LiVAs2O7 (P21)

The starting structure is that of LiMoP2O7 (P21), with Mo replaced by V, and P replaced by As.

Method
VASP relaxed the atoms and the lattice in PBE+U, with PBE PAW potentials (Li_sv, O, V_pv, As), a 520 eV cutoff, Gaussian smearing of 0.05 eV, U = 3.25 eV on V d and 5×3×3 k-points along the computed cell's own vectors. r2SCAN was run once at that geometry, with no U, from the same starting spins. The spins are collinear and spin–orbit coupling is left out, so no moment has an orbital part. An atom's moment is the part within a sphere round it, so the atoms' moments needn't add up to the cell's. In a test, such moments on V to Ni lay typically 0.2 to 0.4 μB from measured ordered moments. In a test, a search of spin orders like the one below ended with antiparallel spins for three in four known antiferromagnets, and with parallel ones for seven in eight ferromagnets.

Computing times, on virtual CPUs of a shared Intel Xeon server
Method | k-points | Work | Runs | Total CPU time
PBE+U (VASP) | 5×3×3 | 1 cell of 22 atoms, relaxed | 3 | 53 min
r2SCAN (VASP) | 5×3×3 | 1 cell of 22 atoms, fixed geometry | 1 | 35 min
A total includes any relaxation, mostly from another method's geometry, and further runs for band edges, spin states, other properties or references, whose cells and meshes can differ.

The PBE+U formation energy is against the pure elements, each relaxed by the same method but with no U on V. It includes the fitted corrections of Wang et al. (2021) that the Materials Project uses: −0.687 eV for each O and −1.700 eV for each V. In a test on known compounds, such values lay typically 0.05 eV per atom from measured enthalpies, and over 0.18 in one case of ten. It doesn't show whether the crystal is stable against other compounds.

Results
Property | Method and value
Net spin moment of the 22-atom cell | PBE+U gives 4.00 μB, r2SCAN gives 4.00 μB
Formation energy | PBE+U gives −2.044 eV/atom
Volume | PBE+U gives 13.74 Å³ per atom

In PBE+U the state given has parallel spins, and a gap at the computed k-points. Its spins started with sizes of 3 μB on V. The crystal was first relaxed from a start with parallel spins, and one other pattern of signs was then tried at that geometry. The first state is the one given. The other had antiparallel spins that cancel, and lay within 1 meV per atom of V of it, above or below. So small a difference leaves the true order open. The relaxation kept the symmetry of the atoms and their starting spins. Any distortions of under 0.02 Å were then averaged out.

Structure
The crystal is monoclinic (P21). Its 22-atom cell in POSCAR format:
LiVAs2O7
1.0
5.0914 0 -0.0439
0 8.4474 0
-2.3916 0 7.0485
Li O V As
2 14 2 4
Direct
0.6521 0.1451 0.6514
0.3479 0.6451 0.3486
0.676 0.9777 0.4731
0.1084 0.865 0.7663
0.2511 0.1472 0.4851
0.7489 0.6472 0.5149
0.324 0.4777 0.5269
0.8916 0.365 0.2337
0.5834 0.673 0.8586
0.4166 0.173 0.1414
0.8697 0.3209 0.6044
0.9016 0.0444 0.0908
0.6186 0.2936 0.859
0.3814 0.7936 0.141
0.0984 0.5444 0.9092
0.1303 0.8209 0.3956
0.2831 0.9981 0.27
0.7169 0.4981 0.73
0.7025 0.2093 0.0783
0.2975 0.7093 0.9217
0.0914 0.3255 0.4758
0.9086 0.8255 0.5242

Spin moments in μB, in the same order of atoms:
PBE+U: 0.00 0.00 −0.01 0.00 0.00 0.00 −0.01 0.00 −0.01 −0.01 −0.01 −0.01 0.00 0.00 −0.01 −0.01 1.89 1.89 0.02 0.02 0.01 0.01
r2SCAN: 0.00 0.00 −0.01 0.01 0.00 0.00 −0.01 0.01 −0.01 −0.01 −0.01 −0.01 0.01 0.01 −0.01 −0.01 1.84 1.84 0.02 0.02 0.02 0.02